CoRuHf3Si4 (Cm)

This crystal was derived from Co2Hf3Si4 (C2/m) by replacing 50% of the Co by Pd in an ordered pattern, then replacing Pd by Ru.

The geometry is from r2SCAN (500 eV cutoff) under symmetry constraints. Values from the hybrid HSE06 and the machine-learned potential PET-OMat-S follow a separate relaxation.

Computing times, on virtual CPUs of a shared AMD EPYC server
Method | k-points | One run
r2SCAN | 9×9×5 | 4.1 min on 1 CPU
r2SCAN (second run) | 9×9×5 | 3.3 min on 1 CPU
HSE06 | 9×9×5 | 2.6 min on 8 CPUs
PET-OMat-S | n/a | under 1 s on 1 CPU
One run is the wall time to compute the 9-atom cell from scratch, at fixed geometry with those k-points, plus any analysis of its bands, orbitals and charges, which differs between methods.

The properties listed below are for a state with no moment on Co. HSE06 tends to make a metal's bands too wide and its moments too large, so a GGA is often nearer to measurement. The density of states is a broadened average over interpolated bands, and can be 20% or more from the value at the Fermi level itself.

data_CoRuHf3Si4
_symmetry_space_group_name_H-M 'Cm'
_symmetry_Int_Tables_number 8
_cell_length_a 9.955
_cell_length_b 3.918
_cell_length_c 7.544
_cell_angle_alpha 90
_cell_angle_beta 109.05
_cell_angle_gamma 90
loop_
_atom_site_label
_atom_site_fract_x
_atom_site_fract_y
_atom_site_fract_z
Si1 0.9123 0 0.6026
Si2 0.0815 0 0.4115
Si3 0.7208 0 0.0669
Si4 0.2885 0 0.921
Ru1 0.6844 0 0.3573
Co1 0.3098 0 0.6339
Hf1 0.0072 0 0.0088
Hf2 0.6222 0 0.6951
Hf3 0.3733 0 0.3028

Property | r2SCAN | HSE06 | PET-OMat-S
Formation energy (eV/atom) | −0.750 | −0.760 | −0.748
Volume per atom (Å³) | 15.45 | 15.43 | 15.64
Bulk modulus (GPa) | n/a | n/a | 166
Density of states at E_F (states/eV per atom) | 0.50 | 0.41 | n/a

It has no band gap in r2SCAN, and the states at the Fermi level are mainly Hf d and Co d. It has none in HSE06 either.

At 0 K, PET-OMat-S finds no imaginary vibration at the zone centre.